Relaxed structures from a DFT study of interstitial Ni in ZrO2 (P21/c)

They can include metastable forms and reference structures, such as a clean host or a free molecule. Learned potentials proposed many of the starting structures, and made any amorphous part.

A periodic cell (NiO48Zr24, charge +2), relaxed in r2SCAN:
73
Lattice="6.0144 -5.2253 -5.2696 6.0144 5.2253 -5.2696 3.4302 0 10.5104" pbc="T T T"
O 8.519 0.909 -7.064
Zr 10.208 -0.219 -6.756
Zr 7.295 -2.785 -6.378
Zr 7.303 2.391 -6.374
O 9.059 -1.765 -6.078
O 10.921 1.281 -5.364
O 6.276 -1.281 -5.185
O 11.416 -1.265 -5.162
O 6.201 3.948 -5.13
O 8.139 -3.605 -4.48
O 8.14 1.77 -4.466
Zr 9.899 -2.39 -4.174
Zr 9.906 2.784 -4.171
Zr 6.991 0.217 -3.793
Zr 12.097 0.208 -3.744
Zr 6.689 -5.035 -3.633
O 8.686 -0.904 -3.489
O 5.397 1.342 -2.788
O 10.51 1.331 -2.755
O 5.259 -3.845 -2.695
O 5.927 -1.381 -2.587
O 11.002 -1.357 -2.534
O 5.785 3.879 -2.492
O 7.635 -4.393 -1.83
O 7.677 0.837 -1.84
O 12.833 0.871 -1.828
O 2.57 0.811 -1.671
Zr 4.495 -0.197 -1.646
Zr 9.423 -0.231 -1.538
Zr 14.541 -0.224 -1.542
Zr 6.521 -2.84 -1.09
Zr 6.548 2.403 -1.119
O 8.273 3.48 -0.895
O 8.257 -1.772 -0.841
O 3.042 -1.609 -0.792
O 4.984 1.274 -0.147
O 10.068 1.267 -0.136
Ni 2.586 0.005 -0.003
O 5.438 -1.279 0.06
O 10.562 -1.269 0.098
O 7.255 -3.486 0.815
O 7.266 1.762 0.797
O 12.379 1.761 0.794
Zr 8.993 -2.397 1.089
Zr 8.993 2.831 1.079
Zr 6.09 0.224 1.503
Zr 11.208 0.23 1.498
O 2.603 -0.804 1.665
O 7.799 -0.869 1.783
O 12.947 -0.848 1.806
O 7.818 4.359 1.797
O 9.692 -3.882 2.526
O 4.481 1.339 2.493
O 9.631 1.357 2.494
O 4.925 -1.344 2.702
O 10.12 -1.332 2.717
O 10.134 3.887 2.741
O 6.8 0.87 3.428
Zr 3.407 -0.174 3.715
Zr 8.534 -0.209 3.704
Zr 5.623 -2.831 4.141
Zr 5.62 2.392 4.151
O 7.356 -1.734 4.417
O 7.348 3.465 4.434
O 4.044 1.255 5.136
O 9.216 1.262 5.121
O 9.178 -3.95 5.167
O 4.555 -1.255 5.364
O 6.348 1.733 6.119
Zr 8.095 -2.386 6.319
Zr 8.066 2.819 6.35
Zr 5.191 0.171 6.783
O 6.972 -0.847 7.071

A periodic cell (NiO48Zr24, charge +4), relaxed in r2SCAN:
73
Lattice="6.0144 -5.2253 -5.2696 6.0144 5.2253 -5.2696 3.4302 0 10.5104" pbc="T T T"
O 8.627 1.022 -7.253
Zr 10.321 -0.171 -7.065
Zr 7.388 2.404 -6.45
Zr 7.346 -2.774 -6.348
O 8.977 -1.272 -5.853
O 10.773 1.294 -5.506
O 6.245 -1.266 -5.121
O 6.292 3.952 -5.137
O 11.167 -1.072 -4.997
Ni 9.627 0.114 -4.556
O 8.315 1.415 -4.555
O 8.181 -3.504 -4.494
Zr 9.918 -2.597 -4.071
Zr 6.79 0.173 -3.705
Zr 12.292 0.199 -3.69
O 8.647 -0.939 -3.427
O 10.349 1.075 -3.087
O 5.429 -3.881 -2.796
O 5.352 1.321 -2.752
O 10.955 -1.442 -2.464
O 5.836 -1.333 -2.502
O 5.852 3.851 -2.519
O 7.737 -4.314 -1.855
O 7.733 0.899 -1.891
O 12.794 0.896 -1.84
O 2.602 1.049 -1.839
Zr 9.461 -0.265 -1.464
Zr 4.225 -0.186 -1.515
Zr 14.613 -0.227 -1.483
Zr 6.549 -2.823 -1.136
Zr 6.584 2.335 -1.147
O 8.217 -1.72 -0.837
O 2.991 -1.627 -0.705
O 8.159 3.568 -0.735
O 10.117 1.292 -0.209
O 4.949 1.35 -0.121
O 10.544 -1.287 0.132
O 5.401 -1.244 0.1
O 7.231 -3.485 0.759
O 7.29 1.704 0.762
O 12.474 1.69 0.764
Zr 9.021 -2.419 1.113
Zr 3.869 -2.277 1.085
Zr 9.019 2.82 1.09
Zr 0.968 0.215 1.505
Zr 6.167 0.189 1.523
Zr 11.206 0.229 1.472
O 12.881 -0.981 1.798
O 7.815 -0.939 1.844
O 2.598 -0.97 1.895
O 7.84 4.286 1.892
O 9.648 -3.876 2.53
O 4.544 1.208 2.534
O 9.654 1.333 2.468
O 4.966 -1.472 2.739
O 10.147 3.891 2.749
O 10.156 -1.322 2.751
O 6.895 0.898 3.392
Zr 8.594 -0.195 3.723
Zr 3.411 -0.243 3.772
Zr 5.737 -2.755 4.234
Zr 5.681 2.351 4.176
O 7.375 -1.659 4.509
O 7.369 3.517 4.471
O 9.265 -3.925 5.121
O 9.319 1.299 5.146
O 4.071 1.265 5.163
O 4.556 -1.272 5.389
O 6.464 1.651 6.021
Zr 8.139 2.803 6.322
Zr 8.119 -2.382 6.383
Zr 5.216 0.241 6.803
O 6.901 -0.92 7.161

A periodic cell (NiO48Zr24, charge +4, atomic moments summing to 1.8 μB), relaxed in r2SCAN:
73
Lattice="6.0144 -5.2253 -5.2696 6.0144 5.2253 -5.2696 3.4302 0 10.5104" pbc="T T T"
O 8.515 0.902 -7.06
Zr 10.193 -0.227 -6.75
Zr 7.308 2.389 -6.385
O 9.056 -1.787 -6.083
O 10.935 1.264 -5.355
O 6.265 -1.265 -5.194
O 11.409 -1.286 -5.159
O 6.229 3.982 -5.136
O 8.115 -3.631 -4.473
O 8.144 1.786 -4.467
Zr 9.892 -2.39 -4.164
Zr 9.925 2.734 -4.174
Zr 7.006 0.225 -3.8
Zr 12.087 0.182 -3.742
Zr 6.628 -5.002 -3.606
O 8.685 -0.903 -3.49
O 5.401 1.341 -2.787
O 5.234 -3.834 -2.679
O 10.519 1.315 -2.747
O 5.952 -1.393 -2.601
O 11.002 -1.359 -2.534
O 5.784 3.883 -2.493
O 7.635 -4.398 -1.835
O 7.67 0.837 -1.827
O 12.855 0.888 -1.832
Zr 4.558 -0.225 -1.675
O 2.559 0.791 -1.599
Zr 9.418 -0.23 -1.534
Zr 14.567 -0.213 -1.546
Zr 6.529 -2.845 -1.085
Zr 6.535 2.409 -1.116
O 8.261 3.481 -0.897
O 8.255 -1.774 -0.824
O 3.07 -1.595 -0.807
O 4.955 1.242 -0.143
O 10.065 1.268 -0.137
Ni 2.586 0 -0.005
O 5.445 -1.295 0.055
O 10.565 -1.269 0.098
O 7.279 -3.516 0.824
O 7.26 1.749 0.809
O 12.376 1.771 0.784
Zr 9.01 -2.397 1.094
Zr 9.005 2.818 1.073
Zr 6.062 0.212 1.507
Zr 11.212 0.229 1.495
O 2.612 -0.791 1.589
O 7.775 -0.889 1.792
O 12.959 -0.839 1.789
O 7.818 4.345 1.801
O 9.73 -3.883 2.538
O 4.465 1.334 2.501
O 9.627 1.358 2.495
O 4.884 -1.343 2.692
O 10.11 -1.316 2.708
O 10.15 3.891 2.73
O 6.797 0.878 3.429
Zr 3.406 -0.164 3.74
Zr 8.543 -0.183 3.703
Zr 5.606 -2.829 4.136
Zr 10.705 -2.735 4.135
Zr 5.61 2.405 4.157
O 7.336 -1.711 4.406
O 7.355 3.475 4.421
O 4.046 1.25 5.148
O 9.222 1.284 5.119
O 9.171 -3.932 5.175
O 4.554 -1.251 5.352
O 6.355 1.742 6.127
Zr 8.086 -2.381 6.316
Zr 8.08 2.815 6.346
Zr 5.194 0.164 6.76
O 6.979 -0.829 7.066

A periodic cell (NiO48Zr24), relaxed in r2SCAN:
73
Lattice="6.0144 -5.2253 -5.2696 6.0144 5.2253 -5.2696 3.4302 0 10.5104" pbc="T T T"
O 8.505 0.828 -7.078
Zr 10.256 -0.215 -6.792
Zr 7.344 -2.817 -6.382
Zr 7.353 2.381 -6.372
O 9.094 -1.749 -6.078
O 10.948 1.252 -5.39
O 6.265 -1.256 -5.172
O 11.424 -1.263 -5.153
O 6.25 3.954 -5.152
O 8.109 1.75 -4.467
O 8.036 -3.39 -4.385
Zr 9.846 -2.29 -4.13
Zr 6.915 0.247 -3.748
Zr 12.088 0.24 -3.747
O 8.665 -0.801 -3.46
O 10.521 1.375 -2.762
O 5.311 -3.877 -2.741
O 5.342 1.35 -2.734
O 5.853 -1.356 -2.567
O 10.992 -1.299 -2.517
O 5.814 3.881 -2.508
O 7.679 -4.386 -1.837
O 2.516 0.873 -1.816
O 7.668 0.886 -1.818
O 12.842 0.886 -1.834
Zr 4.254 -0.259 -1.565
Zr 9.408 -0.191 -1.53
Zr 14.565 -0.22 -1.549
Zr 6.511 -2.832 -1.134
Zr 6.481 2.387 -1.087
O 3.13 -1.861 -0.916
O 8.267 -1.76 -0.862
O 8.206 3.48 -0.826
O 4.841 1.237 -0.079
O 10.063 1.275 -0.125
O 5.536 -1.338 0.055
O 10.56 -1.265 0.104
O 7.274 -3.504 0.785
Ni 3.402 0.37 0.846
O 7.219 1.735 0.803
O 12.396 1.742 0.8
Zr 3.875 -2.378 1.041
Zr 8.98 -2.393 1.084
Zr 8.96 2.823 1.099
Zr 6.039 0.187 1.538
Zr 11.216 0.218 1.508
Zr 0.824 0.212 1.551
O 2.554 -0.965 1.825
O 7.792 -0.891 1.803
O 12.95 -0.869 1.787
O 7.792 4.345 1.808
O 9.634 -3.878 2.503
O 9.629 1.343 2.5
O 4.491 1.413 2.564
O 10.125 -1.348 2.724
O 10.122 3.879 2.734
O 4.963 -1.33 2.764
O 6.814 0.873 3.44
Zr 8.544 -0.217 3.714
Zr 3.395 -0.226 3.765
Zr 5.629 -2.832 4.152
Zr 5.633 2.407 4.164
O 7.36 -1.739 4.428
O 7.365 3.487 4.43
O 9.199 -3.955 5.126
O 9.193 1.27 5.137
O 4.054 1.254 5.157
O 4.517 -1.277 5.379
O 6.376 1.744 6.073
Zr 8.121 -2.384 6.335
Zr 8.108 2.826 6.353
Zr 5.188 0.218 6.785
O 6.925 -0.871 7.036

A periodic cell (NiO48Zr24, charge +1, atomic moments summing to 1 μB), relaxed in r2SCAN:
73
Lattice="6.0144 -5.2253 -5.2696 6.0144 5.2253 -5.2696 3.4302 0 10.5104" pbc="T T T"
O 8.51 0.87 -7.065
Zr 10.222 -0.222 -6.759
Zr 7.315 -2.813 -6.37
Zr 7.335 2.396 -6.379
O 9.069 -1.768 -6.08
O 10.924 1.271 -5.364
O 6.274 -1.272 -5.185
O 11.413 -1.266 -5.156
O 6.211 3.946 -5.132
O 8.13 1.767 -4.467
O 8.093 -3.517 -4.428
Zr 9.865 -2.397 -4.169
Zr 9.885 2.812 -4.18
Zr 6.978 0.22 -3.79
Zr 12.087 0.21 -3.743
Zr 6.742 -5.029 -3.633
O 8.69 -0.87 -3.485
O 5.393 1.344 -2.789
O 10.507 1.344 -2.758
O 5.269 -3.852 -2.699
O 5.916 -1.376 -2.582
O 10.992 -1.355 -2.533
O 5.791 3.879 -2.492
O 7.639 -4.384 -1.803
O 2.578 0.863 -1.786
O 7.676 0.852 -1.835
O 12.825 0.864 -1.822
Zr 4.443 -0.2 -1.648
Zr 9.418 -0.223 -1.539
Zr 14.548 -0.223 -1.542
Zr 6.507 -2.835 -1.091
Zr 6.533 2.403 -1.111
O 8.255 3.482 -0.851
O 8.249 -1.763 -0.841
O 3.09 -1.706 -0.848
O 4.973 1.277 -0.147
O 10.069 1.268 -0.135
Ni 2.588 0.003 -0.004
O 5.44 -1.273 0.068
O 10.561 -1.269 0.096
O 7.247 -3.48 0.824
O 7.263 1.756 0.807
O 12.382 1.759 0.8
Zr 8.988 -2.398 1.089
Zr 8.993 2.835 1.086
Zr 6.082 0.222 1.503
Zr 11.212 0.222 1.5
O 2.594 -0.862 1.775
O 7.805 -0.864 1.781
O 12.951 -0.856 1.798
O 7.811 4.358 1.801
O 9.666 -3.885 2.522
O 4.478 1.335 2.495
O 9.638 1.354 2.493
O 4.949 -1.342 2.708
O 10.123 -1.345 2.719
O 10.137 3.889 2.736
O 6.804 0.867 3.428
Zr 3.4 -0.201 3.722
Zr 8.543 -0.211 3.704
Zr 5.627 -2.829 4.141
Zr 5.621 2.389 4.144
O 7.368 -1.745 4.407
O 7.351 3.469 4.423
O 4.044 1.26 5.139
O 9.218 1.264 5.117
O 9.176 -3.954 5.161
O 4.556 -1.261 5.361
O 6.361 1.739 6.08
Zr 8.109 -2.392 6.32
Zr 8.082 2.821 6.341
Zr 5.2 0.199 6.779
O 6.975 -0.846 7.036

A periodic cell (NiO48Zr24, charge +3, atomic moments summing to 1 μB), relaxed in r2SCAN:
73
Lattice="6.0144 -5.2253 -5.2696 6.0144 5.2253 -5.2696 3.4302 0 10.5104" pbc="T T T"
O 8.512 0.902 -7.05
Zr 10.193 -0.228 -6.75
Zr 7.297 2.385 -6.385
O 9.056 -1.792 -6.083
O 10.93 1.266 -5.36
O 6.269 -1.267 -5.19
O 11.409 -1.279 -5.16
O 6.234 3.981 -5.131
O 8.118 -3.631 -4.478
O 8.143 1.791 -4.466
Zr 9.902 -2.386 -4.164
Zr 9.933 2.732 -4.172
Zr 7.006 0.227 -3.8
Zr 12.111 0.192 -3.741
Zr 6.626 -5.001 -3.6
O 8.688 -0.902 -3.499
O 5.4 1.342 -2.788
O 10.52 1.316 -2.752
O 5.234 -3.833 -2.677
O 5.952 -1.393 -2.603
O 11.005 -1.361 -2.533
O 5.785 3.881 -2.491
O 7.641 -4.397 -1.849
O 7.672 0.833 -1.841
O 12.843 0.875 -1.828
Zr 4.559 -0.225 -1.679
O 2.561 0.793 -1.605
Zr 9.42 -0.233 -1.535
Zr 14.542 -0.222 -1.549
Zr 6.539 -2.849 -1.082
Zr 6.547 2.402 -1.115
O 8.266 3.483 -0.908
O 8.263 -1.777 -0.839
O 3.067 -1.595 -0.803
O 4.95 1.243 -0.149
O 10.066 1.268 -0.141
Ni 2.585 -0.001 -0.006
O 5.442 -1.289 0.055
O 10.564 -1.269 0.102
O 7.268 -3.503 0.809
O 7.252 1.761 0.793
O 12.368 1.774 0.799
Zr 8.991 -2.393 1.092
Zr 8.989 2.822 1.073
Zr 6.088 0.221 1.51
Zr 11.21 0.231 1.496
O 2.61 -0.794 1.594
O 7.787 -0.876 1.788
O 12.957 -0.836 1.803
O 7.829 4.354 1.797
O 9.728 -3.882 2.537
O 4.465 1.334 2.493
O 9.625 1.359 2.494
O 4.887 -1.344 2.693
O 10.11 -1.317 2.713
O 10.15 3.89 2.737
O 6.786 0.87 3.433
Zr 3.41 -0.163 3.742
Zr 8.519 -0.194 3.701
Zr 5.624 -2.834 4.138
Zr 10.697 -2.733 4.133
Zr 5.626 2.402 4.157
O 7.347 -1.724 4.422
O 7.363 3.464 4.437
O 4.05 1.252 5.144
O 9.22 1.277 5.121
O 9.174 -3.938 5.175
O 4.551 -1.253 5.356
O 6.35 1.74 6.138
Zr 8.076 -2.377 6.313
Zr 8.068 2.822 6.346
Zr 5.19 0.162 6.758
O 6.974 -0.83 7.08

A periodic cell (NiO48Zr24, charge +1, atomic moments summing to 1 μB), relaxed in r2SCAN:
73
Lattice="6.0144 -5.2253 -5.2696 6.0144 5.2253 -5.2696 3.4302 0 10.5104" pbc="T T T"
O 8.531 0.872 -7.081
Zr 10.263 -0.206 -6.798
Zr 7.348 -2.816 -6.362
Zr 7.35 2.407 -6.379
O 9.085 -1.732 -6.085
O 10.914 1.27 -5.39
O 6.228 3.964 -5.176
O 6.256 -1.25 -5.146
O 11.412 -1.267 -5.148
O 8.08 1.754 -4.458
O 8.09 -3.469 -4.443
Zr 9.808 -2.374 -4.157
Zr 9.82 2.834 -4.182
Zr 6.894 0.235 -3.74
Zr 12.043 0.219 -3.749
O 8.619 -0.851 -3.454
O 5.33 -3.872 -2.751
O 10.497 1.357 -2.768
O 5.323 1.364 -2.742
O 5.82 -1.335 -2.515
O 10.908 -1.315 -2.506
O 5.826 3.884 -2.52
O 7.653 -4.348 -1.825
O 2.513 0.882 -1.8
O 7.644 0.9 -1.809
O 12.838 0.852 -1.837
Zr 14.595 -0.189 -1.557
Zr 4.25 -0.205 -1.526
Zr 9.355 -0.192 -1.54
Zr 6.474 -2.828 -1.114
Zr 6.471 2.424 -1.102
O 3.066 -1.739 -0.834
O 8.207 -1.739 -0.812
O 8.239 3.492 -0.847
O 10.097 1.289 -0.163
O 4.933 1.284 -0.095
O 5.384 -1.256 0.105
O 10.501 -1.248 0.127
O 7.209 -3.484 0.828
O 12.376 1.776 0.795
O 7.302 1.748 0.851
Zr 9.141 2.841 0.957
Zr 8.92 -2.381 1.13
Zr 0.89 0.228 1.526
Zr 6.014 0.206 1.523
Zr 11.229 0.228 1.517
O 2.626 -0.861 1.795
O 12.952 -0.853 1.776
O 7.758 -0.85 1.824
O 7.772 4.292 1.807
O 9.615 -3.878 2.525
O 4.444 1.355 2.533
O 9.655 1.357 2.486
O 4.965 -1.333 2.706
O 10.106 -1.338 2.737
Ni 7.39 2.52 2.685
O 10.149 3.902 2.69
O 6.765 0.869 3.5
Zr 3.38 -0.2 3.698
Zr 8.559 -0.216 3.735
Zr 5.672 -2.825 4.103
Zr 5.442 2.439 4.246
O 7.392 -1.753 4.411
O 7.314 3.471 4.406
O 9.201 -3.948 5.139
O 9.181 1.286 5.128
O 3.966 1.261 5.186
O 4.612 -1.217 5.302
O 6.326 1.797 6.096
Zr 8.108 -2.383 6.357
Zr 8.104 2.83 6.355
Zr 5.205 0.239 6.796
O 6.944 -0.837 7.049

A periodic cell (NiO96Zr48, charge +2), relaxed in r2SCAN:
145
Lattice="-4.2916 10.4506 -5.2504 -4.2916 -10.4506 -5.2504 -6.8758 0 10.5295" pbc="T T T"
Zr -7.92 0.204 -8.858
O -8.816 -1.337 -7.728
O -6.926 -4.35 -7.063
O -6.976 0.866 -7.062
Zr -10.409 -0.217 -6.715
Zr -8.107 -2.832 -6.341
Zr -8.125 2.422 -6.324
O -6.364 -1.736 -6.13
O -6.376 3.483 -6.064
O -4.527 -3.962 -5.37
O -4.534 1.271 -5.379
O -4.535 6.489 -5.361
O -4.561 -9.172 -5.317
O -9.685 1.268 -5.341
O -9.204 -1.267 -5.139
O -7.353 -3.469 -4.434
O -7.341 1.759 -4.43
O -7.378 6.96 -4.431
Zr -10.763 -2.421 -4.156
Zr -5.608 -2.397 -4.164
Zr -5.668 -7.594 -4.142
Zr -5.611 2.848 -4.14
Zr -5.675 8.04 -4.136
Zr -8.48 0.218 -3.765
Zr -8.544 -5.002 -3.72
Zr -3.39 -5.008 -3.722
Zr -3.387 0.216 -3.726
Zr -8.549 5.436 -3.709
Zr -3.383 5.448 -3.727
O -6.766 -0.856 -3.47
O -6.813 -6.076 -3.435
O -11.913 -0.867 -3.415
O -6.808 4.356 -3.433
O -10.073 1.337 -2.751
O -5.059 -9.063 -2.682
O -10.115 -3.887 -2.72
O -4.966 -3.881 -2.741
O -4.955 1.351 -2.738
O -4.958 6.579 -2.734
O -4.482 -6.563 -2.509
O -9.538 -1.387 -2.548
O -4.468 -1.348 -2.515
O -9.64 3.872 -2.496
O -4.471 3.892 -2.509
O -7.784 -4.375 -1.795
O -2.634 -4.362 -1.815
O -7.785 0.85 -1.802
O -2.634 0.88 -1.802
O -7.789 6.096 -1.796
Zr -10.968 -0.204 -1.621
O -12.9 0.806 -1.648
Zr -6.053 -5.448 -1.509
Zr -6.04 -0.22 -1.518
Zr -6.048 5.015 -1.52
Zr -8.929 -2.857 -1.088
Zr -3.832 -2.839 -1.107
Zr -8.922 2.412 -1.094
Zr -3.831 2.399 -1.095
Zr -8.986 7.603 -1.089
O -7.246 -6.98 -0.794
O -7.216 -1.753 -0.815
O -2.1 -1.753 -0.821
O -12.431 -1.613 -0.764
O -7.22 3.492 -0.799
O -2.091 3.491 -0.814
O -7.258 8.694 -0.798
O -5.402 -3.964 -0.106
O -10.555 -3.94 -0.092
O -10.488 1.275 -0.123
O -5.401 1.269 -0.104
O -10.554 6.492 -0.087
O -5.393 6.496 -0.104
Ni -12.881 0.002 0.025
O -10.07 -6.488 0.141
O -4.912 -6.495 0.125
O -10.035 -1.279 0.087
O -4.905 -1.268 0.125
O -10.062 3.963 0.132
O -4.904 3.964 0.127
O -13.357 -3.459 0.839
O -8.214 -3.491 0.834
O -13.334 1.616 0.815
O -8.205 1.754 0.841
O -3.089 1.753 0.836
O -8.22 6.967 0.834
O -8.233 -8.715 0.9
Zr -6.49 -7.618 1.111
Zr -11.585 -2.448 1.124
Zr -6.475 -2.399 1.116
Zr -6.473 2.84 1.128
Zr -11.588 2.851 1.12
Zr -9.387 -5.013 1.548
Zr -9.375 0.222 1.53
Zr -4.266 0.221 1.54
Zr -9.395 5.457 1.547
O -12.863 -0.803 1.698
O -7.671 -6.1 1.834
O -7.671 -0.879 1.822
O -2.52 -0.849 1.823
O -12.84 4.301 1.832
O -7.671 4.363 1.836
O -10.969 -3.887 2.536
O -5.834 -3.891 2.53
O -10.982 1.345 2.515
O -5.838 1.349 2.536
O -10.986 6.566 2.543
O -10.55 -1.345 2.73
O -10.504 -6.562 2.765
O -5.351 -1.35 2.76
O -10.487 3.886 2.758
O -5.34 3.882 2.763
O -10.491 9.107 2.786
O -8.656 -4.361 3.473
O -8.662 0.862 3.459
O -3.54 0.857 3.491
O -8.633 6.152 3.468
Zr -6.922 -5.447 3.748
Zr -12.07 -0.174 3.748
Zr -6.918 -0.216 3.747
Zr -6.916 5.009 3.743
Zr -12.085 -5.437 3.753
Zr -12.078 4.995 3.753
Zr -9.887 -8.002 4.176
Zr -9.833 -2.824 4.174
Zr -9.821 2.399 4.171
Zr -4.698 2.398 4.185
Zr -9.885 7.602 4.18
O -8.116 -6.99 4.462
O -8.101 -1.741 4.457
O -8.096 3.486 4.456
O -6.259 1.258 5.177
O -10.919 -6.51 5.393
O -10.923 -1.257 5.373
O -5.772 -1.27 5.401
O -10.919 3.96 5.388
O -10.985 9.176 5.424
O -9.086 -3.485 6.095
O -9.08 1.742 6.094
Zr -7.36 -2.398 6.38
Zr -7.349 2.825 6.377
Zr -5.111 0.175 6.803
O -8.52 -0.861 7.092
O -8.525 4.362 7.077
O -6.631 1.346 7.82
Zr -7.806 -0.221 9.021

A periodic cell (NiO96Zr48), relaxed in r2SCAN:
145
Lattice="-4.2916 10.4506 -5.2504 -4.2916 -10.4506 -5.2504 -6.8758 0 10.5295" pbc="T T T"
Zr -7.772 0.216 -8.953
O -8.793 -1.345 -7.755
O -6.924 -4.352 -7.059
O -6.937 0.855 -7.057
Zr -10.367 -0.225 -6.755
Zr -8.116 -2.837 -6.348
Zr -8.111 2.39 -6.34
O -6.386 -1.739 -6.057
O -6.373 3.475 -6.072
O -4.541 -9.185 -5.371
O -4.542 -3.953 -5.368
O -4.538 6.492 -5.358
O -9.687 1.259 -5.347
O -4.541 1.255 -5.346
O -9.203 -1.274 -5.14
O -7.367 -3.488 -4.427
O -7.355 1.738 -4.428
O -7.364 6.963 -4.418
Zr -5.627 -7.614 -4.154
Zr -10.769 -2.409 -4.147
Zr -5.634 -2.398 -4.139
Zr -5.621 2.827 -4.142
Zr -5.636 8.049 -4.145
Zr -8.544 -5.023 -3.721
Zr -3.407 -4.995 -3.724
Zr -8.541 0.21 -3.72
Zr -3.391 0.214 -3.716
Zr -8.543 5.433 -3.716
Zr -3.376 5.452 -3.73
O -11.962 -0.879 -3.455
O -6.803 -6.104 -3.444
O -6.803 -0.866 -3.442
O -6.805 4.351 -3.441
O -4.998 -9.099 -2.718
O -10.116 -3.902 -2.736
O -4.973 -3.885 -2.734
O -10.114 1.331 -2.711
O -4.965 1.343 -2.727
O -4.962 6.567 -2.737
O -4.476 -6.574 -2.507
O -9.615 -1.372 -2.54
O -4.482 -1.35 -2.504
O -9.631 3.866 -2.492
O -4.479 3.877 -2.505
O -7.781 -4.389 -1.806
O -2.65 -4.353 -1.794
O -12.946 0.872 -1.793
O -7.794 0.857 -1.793
O -2.639 0.862 -1.8
O -7.793 6.082 -1.793
Zr -6.054 -5.46 -1.513
Zr -11.207 -0.267 -1.539
Zr -6.054 -0.226 -1.513
Zr -6.057 4.996 -1.52
Zr -8.955 -2.849 -1.108
Zr -3.829 -2.833 -1.091
Zr -8.973 2.378 -1.079
Zr -3.82 2.39 -1.095
Zr -8.977 7.612 -1.089
O -12.332 -1.866 -0.89
O -7.236 -6.984 -0.804
O -7.2 -1.778 -0.829
O -2.092 -1.75 -0.815
O -7.246 3.462 -0.821
O -2.086 3.485 -0.821
O -7.239 8.69 -0.816
O -10.529 -3.986 -0.104
O -5.388 -3.976 -0.104
O -10.612 1.243 -0.066
O -5.398 1.259 -0.103
O -10.551 6.49 -0.094
O -5.392 6.482 -0.114
O -10.062 -6.511 0.135
O -4.911 -6.509 0.128
O -9.931 -1.345 0.08
O -4.907 -1.273 0.129
O -4.923 3.945 0.12
O -10.053 3.96 0.135
O -8.221 -8.717 0.834
O -13.36 -3.497 0.824
O -8.194 -3.522 0.82
O -8.243 1.727 0.823
O -3.069 1.742 0.826
O -8.218 6.964 0.833
Ni -12.06 0.358 0.85
O -13.44 1.827 0.909
Zr -6.488 -7.635 1.121
Zr -11.594 -2.385 1.069
Zr -6.486 -2.409 1.11
Zr -6.501 2.813 1.111
Zr -11.632 2.934 1.157
Zr -9.396 -5.015 1.537
Zr -4.253 0.214 1.533
Zr -9.394 5.451 1.547
Zr -9.423 0.179 1.555
O -7.667 -6.113 1.831
O -7.673 -0.902 1.829
O -2.516 -0.867 1.81
O -7.67 4.342 1.814
O -12.824 4.406 1.844
O -12.921 -0.964 1.856
O -10.96 -3.877 2.523
O -5.823 -3.894 2.527
O -5.834 1.332 2.522
O -10.979 6.576 2.54
O -10.979 1.402 2.582
O -5.344 3.864 2.748
O -10.49 -6.578 2.763
O -5.34 -1.355 2.752
O -10.51 -1.342 2.788
O -10.498 3.913 2.773
O -10.493 9.105 2.763
O -8.647 -4.362 3.465
O -8.656 0.855 3.47
O -3.513 0.857 3.461
O -8.661 6.058 3.462
Zr -12.067 -5.441 3.747
Zr -6.914 -5.447 3.739
Zr -6.922 -0.229 3.742
Zr -6.913 4.993 3.74
Zr -12.073 -0.227 3.795
Zr -12.078 5.022 3.772
Zr -9.837 -8.051 4.163
Zr -9.835 -2.841 4.174
Zr -9.832 2.395 4.182
Zr -4.686 2.387 4.165
Zr -9.828 7.603 4.168
O -8.097 -6.966 4.468
O -8.105 -1.752 4.455
O -8.093 3.468 4.452
O -6.259 1.258 5.156
O -10.926 -6.486 5.387
O -10.934 -1.273 5.402
O -5.777 -1.277 5.383
O -10.927 3.956 5.398
O -10.935 9.179 5.392
O -9.093 -3.479 6.099
O -9.087 1.739 6.099
Zr -7.351 -2.398 6.375
Zr -7.348 2.823 6.375
Zr -5.116 0.215 6.792
O -8.532 -0.873 7.085
O -8.526 4.351 7.083
O -6.692 1.342 7.787
Zr -7.781 -0.23 9.004
